Relaxed structures: Nb2CSTe

In Nb2CSTe, a fraction x of the S atoms was replaced by Se. Every composition used one cell of 10 atoms with 2 of these sites, and the atoms and the lattice relaxed.

Nb2CSTe (Cm), relaxed in r2SCAN+D3(BJ) (our DFT code):
{"group": "Cm", "cell": {"a": 5.771, "b": 3.336, "c": 9.121, "beta": 90.0}, "sites": [["C", "2a", 0.3332, 0, 0.8792], ["Nb", "2a", 0.0002, 0, 0.0103], ["Nb", "2a", 0.1666, 0.5, 0.759], ["S", "2a", 0.1666, 0.5, 0.1842], ["Te", "2a", 0.0001, 0, 0.5293]]}

Nb2CSTe (Cm), relaxed in rVV10 (our DFT code):
{"group": "Cm", "cell": {"a": 5.845, "b": 3.379, "c": 9.226, "beta": 90.0}, "sites": [["C", "2a", 0.3332, 0, 0.8793], ["Nb", "2a", 0.0002, 0, 0.0102], ["Nb", "2a", 0.1666, 0.5, 0.7599], ["S", "2a", 0.1666, 0.5, 0.1846], ["Te", "2a", 0.0001, 0, 0.5281]]}

Nb2CSTe (Cm), relaxed in vdW-DF2 (VASP):
{"group": "Cm", "cell": {"a": 5.965, "b": 3.451, "c": 9.523, "beta": 90.0}, "sites": [["C", "2a", 0.3331, 0, 0.1212], ["Nb", "2a", 0.0002, 0, 0.9932], ["Nb", "2a", 0.1664, 0.5, 0.2361], ["S", "2a", 0.1664, 0.5, 0.8247], ["Te", "2a", 0.0005, 0, 0.4627]]}

Nb2CSTe (Cm), relaxed in HSE06+D3(BJ) (our DFT code):
{"group": "Cm", "cell": {"a": 5.665, "b": 3.273, "c": 8.821, "beta": 90.01}, "sites": [["C", "2a", 0.3333, 0, 0.8797], ["Nb", "2a", 0.0002, 0, 0.014], ["Nb", "2a", 0.1666, 0.5, 0.7551], ["S", "2a", 0.1667, 0.5, 0.1941], ["Te", "2a", 0.4999, 0.5, 0.5193]]}

Nb4C2SeSTe2 (Cm), relaxed in rVV10 (our DFT code):
{"group": "Cm", "cell": {"a": 19.649, "b": 3.394, "c": 5.868, "beta": 107.36}, "sites": [["C", "2a", 0.0608, 0, 0.7277], ["C", "2a", 0.0615, 0.5, 0.228], ["Nb", "2a", 0.1196, 0.5, 0.9524], ["Nb", "2a", 0.1204, 0, 0.4543], ["Nb", "2a", 0.4975, 0.5, 0.0009], ["Nb", "2a", 0.4975, 0, 0.4942], ["S", "2a", 0.4113, 0.5, 0.245], ["Se", "2a", 0.4026, 0, 0.736], ["Te", "2a", 0.2333, 0.5, 0.734], ["Te", "2a", 0.2334, 0, 0.2321]]}

Nb4C2SeSTe2 (Cm), relaxed in vdW-DF2 (VASP):
{"group": "Cm", "cell": {"a": 20.286, "b": 3.468, "c": 5.992, "beta": 107.18}, "sites": [["C", "2a", 0.061, 0, 0.7283], ["C", "2a", 0.0617, 0.5, 0.2282], ["Nb", "2a", 0.1175, 0.5, 0.9502], ["Nb", "2a", 0.1184, 0, 0.4529], ["Nb", "2a", 0.4993, 0.5, 0.0025], ["Nb", "2a", 0.4994, 0, 0.4959], ["S", "2a", 0.4163, 0.5, 0.2499], ["Se", "2a", 0.4071, 0, 0.7404], ["Te", "2a", 0.2286, 0.5, 0.7289], ["Te", "2a", 0.2286, 0, 0.2274]]}

Nb4C2SeSTe2 (Cm), relaxed in HSE06+D3(BJ) (our DFT code):
{"group": "Cm", "cell": {"a": 18.753, "b": 3.285, "c": 5.685, "beta": 107.59}, "sites": [["C", "2a", 0.0606, 0, 0.7274], ["C", "2a", 0.0613, 0.5, 0.2279], ["Nb", "2a", 0.1221, 0.5, 0.955], ["Nb", "2a", 0.1229, 0, 0.4563], ["Nb", "2a", 0.4953, 0, 0.4923], ["Nb", "2a", 0.4953, 0.5, 0.9985], ["S", "2a", 0.4059, 0.5, 0.2397], ["Se", "2a", 0.398, 0, 0.7318], ["Te", "2a", 0.2382, 0.5, 0.7392], ["Te", "2a", 0.2384, 0, 0.2365]]}

Nb2CSeTe (Cm), relaxed in r2SCAN+D3(BJ) (our DFT code):
{"group": "Cm", "cell": {"a": 5.816, "b": 3.364, "c": 9.363, "beta": 90.0}, "sites": [["C", "2a", 0.3333, 0, 0.1236], ["Nb", "2a", 0, 0, 0.9988], ["Nb", "2a", 0.1667, 0.5, 0.2412], ["Se", "2a", 0.1665, 0.5, 0.8118], ["Te", "2a", 0.0002, 0, 0.4625]]}

Nb2CSeTe (Cm), relaxed in rVV10 (our DFT code):
{"group": "Cm", "cell": {"a": 5.894, "b": 3.408, "c": 9.486, "beta": 90.01}, "sites": [["C", "2a", 0.3333, 0, 0.1237], ["Nb", "2a", 0, 0, 0.9996], ["Nb", "2a", 0.1667, 0.5, 0.2404], ["Se", "2a", 0.1664, 0.5, 0.811], ["Te", "2a", 0.0002, 0, 0.4632]]}

Nb2CSeTe (Cm), relaxed in vdW-DF2 (VASP):
{"group": "Cm", "cell": {"a": 6.023, "b": 3.486, "c": 9.82, "beta": 90.0}, "sites": [["C", "2a", 0.3332, 0, 0.1242], ["Nb", "2a", 0.0001, 0, 0.0037], ["Nb", "2a", 0.1665, 0.5, 0.2361], ["Se", "2a", 0.1664, 0.5, 0.821], ["Te", "2a", 0.0004, 0, 0.4529]]}

Nb2CSeTe (Cm), relaxed in HSE06+D3(BJ) (our DFT code):
{"group": "Cm", "cell": {"a": 5.703, "b": 3.3, "c": 9.019, "beta": 90.02}, "sites": [["C", "2a", 0.3333, 0, 0.1234], ["Nb", "2a", 0.1668, 0.5, 0.2456], ["Nb", "2a", 0.4999, 0.5, 0.9946], ["Se", "2a", 0.1662, 0.5, 0.8007], ["Te", "2a", 0.0005, 0, 0.4736]]}
